MoPdSi (Pnma)

This crystal was derived from TiPdSi (Pnma) by replacing Ti by Mo.

Structure relaxed by PBEsol in a DFT program. Relaxed separately: the hybrid HSE03, the machine-learned potential MACE-MPA-0 and r2SCAN.

Computing times, on virtual CPUs of a shared AMD EPYC server
Method | k-points | One run
PBEsol | 5×8×4 | 40 s on 1 CPU
r2SCAN | 5×8×4 | 52 s on 1 CPU
HSE03 | 5×8×4 | 72 s on 6 CPUs
MACE-MPA-0 | n/a | under 1 s on 1 CPU
One run is the wall time to compute the 12-atom cell from scratch, at fixed geometry with those k-points, plus any analysis of its bands, orbitals and charges, which differs between methods.

HSE03 tends to make a metal's bands too wide and its moments too large, so a GGA is often nearer to measurement. HSE03 is the screened hybrid HSE with about the range that was first printed for it, which is shorter than HSE06's. The density of states is a broadened average over interpolated bands, and can be 20% or more from the value at the Fermi level itself.

Property | PBEsol | HSE03 | MACE-MPA-0 | r2SCAN
Formation energy (eV/atom) | −0.447 | n/a | −0.473 | −0.367
Volume per atom (Å³) | 14.05 | 14.11 | 13.88 | 14.25
Bulk modulus (GPa) | 232 | n/a | 235 | 227
Density of states within 0.4 eV of E_F (states/eV per atom) | 0.73 | 0.51 | n/a | 0.68
Shear modulus (GPa) | 80 | n/a | 84 | 78
Debye temperature from elasticity (K) | 412 | n/a | 419 | 406
Highest phonon at Γ (cm⁻¹) | 405 | n/a | 331 | 398

It has no band gap in PBEsol, and the states at the Fermi level are mainly Mo d. It has none in HSE03 either.

At 0 K, PBEsol finds no imaginary vibration at the zone centre.

Orthorhombic, Pnma (No. 62), with a = 5.997 Å, b = 3.863 Å, c = 7.280 Å
Si 4c (0.250, 1/4, 0.120)
Mo 4c (0.028, 1/4, 0.827)
Pd 4c (0.147, 1/4, 0.434)